Relaxed structures: SrRhGa

In SrRhGa, every Sr atom was replaced by Na, Ca, Ba or Eu. Each began in the structure of SrRhGa, and the atoms and the lattice relaxed within its symmetry.

NaRhGa (P4/nmm), relaxed in r2SCAN:
{"group": "P4/nmm", "origin": 2, "cell": {"a": 4.354, "c": 6.512}, "sites": [["Ga", "2c", 0.25, 0.25, 0.1643], ["Na", "2c", 0.25, 0.25, 0.6693], ["Rh", "2a", 0.25, 0.75, 0]]}

NaRhGa (P4/nmm), relaxed in HSE06:
{"group": "P4/nmm", "origin": 2, "cell": {"a": 4.403, "c": 6.507}, "sites": [["Ga", "2c", 0.25, 0.25, 0.1538], ["Na", "2c", 0.25, 0.25, 0.6718], ["Rh", "2a", 0.25, 0.75, 0]]}

CaRhGa (P4/nmm), relaxed in r2SCAN:
{"group": "P4/nmm", "origin": 2, "cell": {"a": 4.316, "c": 6.784}, "sites": [["Ca", "2c", 0.25, 0.25, 0.6913], ["Ga", "2c", 0.25, 0.25, 0.1874], ["Rh", "2a", 0.25, 0.75, 0]]}

CaRhGa (P4/nmm), relaxed in HSE06:
{"group": "P4/nmm", "origin": 2, "cell": {"a": 4.33, "c": 6.846}, "sites": [["Ca", "2c", 0.25, 0.25, 0.6922], ["Ga", "2c", 0.25, 0.25, 0.181], ["Rh", "2a", 0.25, 0.75, 0]]}

BaRhGa (P4/nmm), relaxed in r2SCAN:
{"group": "P4/nmm", "origin": 2, "cell": {"a": 4.46, "c": 8.261}, "sites": [["Ba", "2c", 0.25, 0.25, 0.7041], ["Ga", "2c", 0.25, 0.25, 0.1399], ["Rh", "2a", 0.25, 0.75, 0]]}

BaRhGa (P4/nmm), relaxed in HSE06:
{"group": "P4/nmm", "origin": 2, "cell": {"a": 4.466, "c": 8.343}, "sites": [["Ba", "2c", 0.25, 0.25, 0.7068], ["Ga", "2c", 0.25, 0.25, 0.1353], ["Rh", "2a", 0.25, 0.75, 0]]}

EuRhGa (P4/nmm), spin-polarized, relaxed in r2SCAN:
{"group": "P4/nmm", "origin": 2, "cell": {"a": 4.33, "c": 7.031}, "sites": [["Eu", "2c", 0.25, 0.25, 0.6837], ["Ga", "2c", 0.25, 0.25, 0.1815], ["Rh", "2a", 0.25, 0.75, 0]]}

EuRhGa (P4/nmm), spin-polarized, relaxed in HSE06:
{"group": "P4/nmm", "origin": 2, "cell": {"a": 4.387, "c": 7.26}, "sites": [["Eu", "2c", 0.25, 0.25, 0.6913], ["Ga", "2c", 0.25, 0.25, 0.1669], ["Rh", "2a", 0.25, 0.75, 0]]}

BaRhGa (P4/nmm), held on the lattice of SrRhGa, relaxed in PBEsol:
{"group": "P4/nmm", "origin": 2, "cell": {"a": 4.358, "c": 7.327}, "sites": [["Ba", "2c", 0.25, 0.25, 0.6797], ["Ga", "2c", 0.25, 0.25, 0.1644], ["Rh", "2a", 0.25, 0.75, 0]]}

BaRhGa (P4/nmm), held on the lattice of SrRhGa, relaxed in r2SCAN:
{"group": "P4/nmm", "origin": 2, "cell": {"a": 4.398, "c": 7.421}, "sites": [["Ba", "2c", 0.25, 0.25, 0.682], ["Ga", "2c", 0.25, 0.25, 0.1603], ["Rh", "2a", 0.25, 0.75, 0]]}

BaRhGa (P4/nmm), held on the lattice of SrRhGa, relaxed in HSE06:
{"group": "P4/nmm", "origin": 2, "cell": {"a": 4.414, "c": 7.498}, "sites": [["Ba", "2c", 0.25, 0.25, 0.6859], ["Ga", "2c", 0.25, 0.25, 0.156], ["Rh", "2a", 0.25, 0.75, 0]]}
